Relaxed structures: In4AlP4Sb

Films of In4AlP4Sb with (100) faces were cut to different thicknesses. Each has the bulk's composition, and bare surfaces. Indices refer to the conventional cell of the ordered crystal (I-4). The in-plane lattice was held at the bulk's, and all atoms relaxed.

The (100) surface of In4AlP4Sb (I-4), 4.7 Å film, relaxed in PBEsol (GPAW):
10
Lattice="5.904 0 0 0 9.3226 0 0 0 17.0255" pbc="T T F"
In 2.465 7.328 6.412
P 0.609 5.216 6.559
P 4.726 6.144 7.389
In 0.805 2.819 7.884
Sb 1.734 0 8.513
Al 3.197 4.661 8.513
In 0.805 6.503 9.142
P 4.726 3.178 9.636
P 0.609 4.106 10.466
In 2.465 1.995 10.614

The (100) surface of In4AlP4Sb (I-4), 9.3 Å film, relaxed in PBEsol (GPAW):
20
Lattice="5.904 0 0 0 9.3226 0 0 0 21.6939" pbc="T T F"
In 4.473 8.243 6.457
P 0.652 4.534 7.076
P 4.74 5.755 7.664
Sb 1.476 9.241 7.947
In 0.044 2.336 8.123
Al 2.676 4.689 8.627
In 5.835 7.312 9.41
P 3.949 2.886 9.592
In 2.71 0.773 10.377
P 1.488 5.617 10.471
P 4.44 8.367 11.223
In 5.662 3.888 11.317
P 0.997 1.775 12.102
In 2.883 6.672 12.283
Al 5.628 9.295 13.067
In 2.996 2.325 13.571
Sb 4.428 4.743 13.747
P 1.788 8.228 14.03
P 3.604 0.127 14.618
In 1.521 5.741 15.237

The (100) surface of In4AlP4Sb (I-4), 14.0 Å film, relaxed in PBEsol (GPAW):
30
Lattice="5.904 0 0 0 9.3226 0 0 0 26.3622" pbc="T T F"
In 4.492 8.334 6.553
P 0.729 4.621 7.058
P 4.815 5.82 7.682
In 0.15 2.352 7.98
Sb 1.476 9.191 8.034
Al 2.777 4.741 8.589
P 4.043 2.86 9.435
In 5.795 7.314 9.567
In 2.835 0.814 10.359
P 1.57 5.619 10.438
In 5.885 3.702 11.115
P 4.393 8.422 11.418
P 1.219 1.674 12.162
In 2.743 6.737 12.382
Al 5.741 0 13.181
Sb 4.358 4.661 13.181
In 2.743 2.586 13.98
P 1.219 7.648 14.2
P 4.393 0.901 14.944
In 5.885 5.621 15.247
P 1.57 3.703 15.924
In 2.835 8.509 16.003
In 5.795 2.009 16.795
P 4.043 6.463 16.927
Al 2.777 4.581 17.773
Sb 1.476 0.132 18.328
In 0.15 6.97 18.382
P 4.815 3.502 18.68
P 0.729 4.702 19.304
In 4.492 0.989 19.81

The (100) surface of In4AlP4Sb (I-4), 18.7 Å film, relaxed in PBEsol (GPAW):
40
Lattice="5.904 0 0 0 9.3226 0 0 0 31.0305" pbc="T T F"
In 4.524 8.369 6.551
P 0.739 4.632 7.023
P 4.83 5.839 7.659
In 0.178 2.371 7.972
Sb 1.528 9.225 8.061
Al 2.789 4.745 8.556
P 4.068 2.875 9.421
In 5.828 7.334 9.541
In 2.873 0.85 10.399
P 1.572 5.608 10.403
In 5.872 3.714 11.134
P 4.445 8.436 11.407
P 1.269 1.738 12.204
In 2.806 6.705 12.3
Al 5.803 0.039 13.158
Sb 4.355 4.635 13.231
In 2.699 2.613 14.139
P 1.296 7.642 14.102
P 4.433 0.905 14.922
In 0.086 5.662 15.186
In 3.038 8.321 15.844
P 1.481 3.756 16.109
In 5.651 2.048 16.892
P 4.248 6.342 16.929
Sb 1.403 0.026 17.799
Al 2.851 4.622 17.872
In 5.758 7.279 18.73
P 4.221 2.924 18.826
P 1.493 5.548 19.624
In 2.92 0.947 19.897
In 5.825 3.812 20.631
P 4.524 8.376 20.628
In 2.876 6.65 21.49
P 1.116 1.786 21.61
Al 5.741 9.239 22.474
Sb 4.48 4.758 22.97
In 3.13 2.291 23.059
P 1.878 8.145 23.372
P 3.691 0.029 24.008
In 1.572 5.615 24.48
